Relaxed structures: Sc4VRu5

One point defect at a time was put into Sc4VRu5: Ru-on-V antisite; Ru vacancy (site 1 of 3); Sc-on-Ru antisite (site 2 of 3). The perfect cell has 40 atoms. Its lattice was held, and the atoms relaxed.

Sc4VRu5 (P4/mmm), relaxed in r2SCAN:
{"group": "P4/mmm", "cell": {"a": 3.132, "c": 15.946}, "sites": [["Ru", "1d", 0.5, 0.5, 0.5], ["Ru", "2h", 0.5, 0.5, 0.0881], ["Ru", "2h", 0.5, 0.5, 0.2955], ["Sc", "2g", 0, 0, 0.1979], ["Sc", "2g", 0, 0, 0.3985], ["V", "1a", 0, 0, 0]]}

Sc4VRu5 (P4/mmm), relaxed in PBEsol:
{"group": "P4/mmm", "cell": {"a": 3.107, "c": 15.829}, "sites": [["Ru", "1d", 0.5, 0.5, 0.5], ["Ru", "2h", 0.5, 0.5, 0.0886], ["Ru", "2h", 0.5, 0.5, 0.2954], ["Sc", "2g", 0, 0, 0.1978], ["Sc", "2g", 0, 0, 0.3985], ["V", "1a", 0, 0, 0]]}

A neutral Ru-on-V antisite in Sc4VRu5 (P4/mmm), 40-atom cell, relaxed in r2SCAN:
{"group": "I4/mmm", "cell": {"a": 6.264, "c": 31.893}, "sites": [["Ru", "2a", 0, 0, 0], ["Ru", "8f", 0.25, 0.25, 0.25], ["Ru", "16m", 0.2438, 0.2438, 0.4558], ["Ru", "16m", 0.2495, 0.2495, 0.1477], ["Sc", "4e", 0, 0, 0.0975], ["Sc", "4e", 0, 0, 0.1987], ["Sc", "4e", 0, 0, 0.3002], ["Sc", "4e", 0, 0, 0.3996], ["Sc", "8g", 0, 0.5, 0.099], ["Sc", "8g", 0, 0.5, 0.1993], ["V", "2b", 0, 0, 0.5], ["V", "4c", 0, 0.5, 0]]}

A neutral Ru-on-V antisite in Sc4VRu5 (P4/mmm), 40-atom cell, relaxed in PBEsol:
{"group": "I4/mmm", "cell": {"a": 6.213, "c": 31.658}, "sites": [["Ru", "2a", 0, 0, 0], ["Ru", "8f", 0.25, 0.25, 0.25], ["Ru", "16m", 0.2437, 0.2437, 0.4555], ["Ru", "16m", 0.2495, 0.2495, 0.1477], ["Sc", "4e", 0, 0, 0.0974], ["Sc", "4e", 0, 0, 0.1987], ["Sc", "4e", 0, 0, 0.3002], ["Sc", "4e", 0, 0, 0.3996], ["Sc", "8g", 0, 0.5, 0.099], ["Sc", "8g", 0, 0.5, 0.1993], ["V", "2b", 0, 0, 0.5], ["V", "4c", 0, 0.5, 0]]}

A neutral Ru vacancy (site 1 of 3) in Sc4VRu5 (P4/mmm), 40-atom cell, relaxed in r2SCAN:
{"group": "I4/mmm", "cell": {"a": 6.264, "c": 31.893}, "sites": [["Ru", "2a", 0, 0, 0], ["Ru", "4c", 0, 0.5, 0], ["Ru", "4e", 0, 0, 0.1013], ["Ru", "4e", 0, 0, 0.2058], ["Ru", "4e", 0, 0, 0.2938], ["Ru", "4e", 0, 0, 0.3974], ["Ru", "8g", 0, 0.5, 0.1014], ["Ru", "8g", 0, 0.5, 0.2059], ["Sc", "16m", 0.2492, 0.2492, 0.0508], ["Sc", "16m", 0.2495, 0.2495, 0.1508], ["V", "8f", 0.25, 0.25, 0.25]]}

A neutral Ru vacancy (site 1 of 3) in Sc4VRu5 (P4/mmm), 40-atom cell, relaxed in PBEsol:
{"group": "I4/mmm", "cell": {"a": 6.213, "c": 31.658}, "sites": [["Ru", "2a", 0, 0, 0], ["Ru", "4c", 0, 0.5, 0], ["Ru", "4e", 0, 0, 0.1012], ["Ru", "4e", 0, 0, 0.2056], ["Ru", "4e", 0, 0, 0.294], ["Ru", "4e", 0, 0, 0.3972], ["Ru", "8g", 0, 0.5, 0.1014], ["Ru", "8g", 0, 0.5, 0.2057], ["Sc", "16m", 0.2495, 0.2495, 0.1509], ["Sc", "16m", 0.2498, 0.2498, 0.0507], ["V", "8f", 0.25, 0.25, 0.25]]}

A neutral Sc-on-Ru antisite (site 2 of 3) in Sc4VRu5 (P4/mmm), 40-atom cell, relaxed in r2SCAN (doubtful: the result may have an error that comes from the set-up or the analysis):
{"group": "I4mm", "cell": {"a": 6.264, "c": 31.893}, "sites": [["Ru", "2a", 0, 0, 0.0001], ["Ru", "2a", 0, 0, 0.1018], ["Ru", "2a", 0, 0, 0.2095], ["Ru", "2a", 0, 0, 0.3955], ["Ru", "2a", 0, 0, 0.5005], ["Ru", "2a", 0, 0, 0.6026], ["Ru", "2a", 0, 0, 0.7054], ["Ru", "2a", 0, 0, 0.7938], ["Ru", "2a", 0, 0, 0.8994], ["Ru", "4b", 0, 0.5, 0.0003], ["Ru", "4b", 0, 0.5, 0.102], ["Ru", "4b", 0, 0.5, 0.2046], ["Ru", "4b", 0, 0.5, 0.2929], ["Ru", "4b", 0, 0.5, 0.3988], ["Sc", "2a", 0, 0, 0.2964], ["Sc", "8c", 0.2424, 0.2424, 0.8511], ["Sc", "8c", 0.2489, 0.2489, 0.1496], ["Sc", "8c", 0.2492, 0.2492, 0.4503], ["Sc", "8c", 0.2498, 0.2498, 0.0505], ["V", "8c", 0.2421, 0.2421, 0.748]]}

A neutral Sc-on-Ru antisite (site 2 of 3) in Sc4VRu5 (P4/mmm), 40-atom cell, relaxed in PBEsol (doubtful: the result may have an error that comes from the set-up or the analysis):
{"group": "I4mm", "cell": {"a": 6.213, "c": 31.658}, "sites": [["Ru", "2a", 0, 0, 0], ["Ru", "2a", 0, 0, 0.1019], ["Ru", "2a", 0, 0, 0.2089], ["Ru", "2a", 0, 0, 0.3956], ["Ru", "2a", 0, 0, 0.5005], ["Ru", "2a", 0, 0, 0.6027], ["Ru", "2a", 0, 0, 0.7053], ["Ru", "2a", 0, 0, 0.794], ["Ru", "2a", 0, 0, 0.8993], ["Ru", "4b", 0, 0.5, 0.0002], ["Ru", "4b", 0, 0.5, 0.102], ["Ru", "4b", 0, 0.5, 0.2045], ["Ru", "4b", 0, 0.5, 0.2934], ["Ru", "4b", 0, 0.5, 0.3987], ["Sc", "2a", 0, 0, 0.2962], ["Sc", "8c", 0.2427, 0.2427, 0.8508], ["Sc", "8c", 0.2489, 0.2489, 0.1498], ["Sc", "8c", 0.2491, 0.2491, 0.4502], ["Sc", "8c", 0.2498, 0.2498, 0.0506], ["V", "8c", 0.2426, 0.2426, 0.7482]]}
